Relaxed structures: GaAl2As2Sb

In GaAl2As2Sb, every Al atom was replaced by B or In. Each began in the structure of GaAl2As2Sb, and the atoms and the lattice relaxed within its symmetry.

GaB2As2Sb (P3m1), relaxed in PBE (GPAW):
{"group": "P3m1", "cell": {"a": 3.735, "c": 9.268}, "sites": [["As", "1a", 0, 0, 0.7313], ["As", "1c", "2/3", "1/3", 0.1085], ["B", "1b", "1/3", "2/3", 0.662], ["B", "1c", "2/3", "1/3", 0.3338], ["Ga", "1a", 0, 0, 0.9992], ["Sb", "1b", "1/3", "2/3", 0.4152]]}

GaB2As2Sb (P3m1), relaxed in r2SCAN (VASP):
{"group": "P3m1", "cell": {"a": 3.707, "c": 9.174}, "sites": [["As", "1a", 0, 0, 0.7341], ["As", "1c", "2/3", "1/3", 0.1056], ["B", "1b", "1/3", "2/3", 0.6637], ["B", "1c", "2/3", "1/3", 0.3318], ["Ga", "1a", 0, 0, 0.0001], ["Sb", "1b", "1/3", "2/3", 0.4147]]}

GaIn2As2Sb (P3m1), relaxed in LDA (VASP):
{"group": "P3m1", "cell": {"a": 4.269, "c": 10.516}, "sites": [["As", "1a", 0, 0, 0.7682], ["As", "1c", "2/3", "1/3", 0.0642], ["Ga", "1a", 0, 0, 0], ["In", "1b", "1/3", "2/3", 0.6852], ["In", "1c", "2/3", "1/3", 0.3118], ["Sb", "1b", "1/3", "2/3", 0.4206]]}
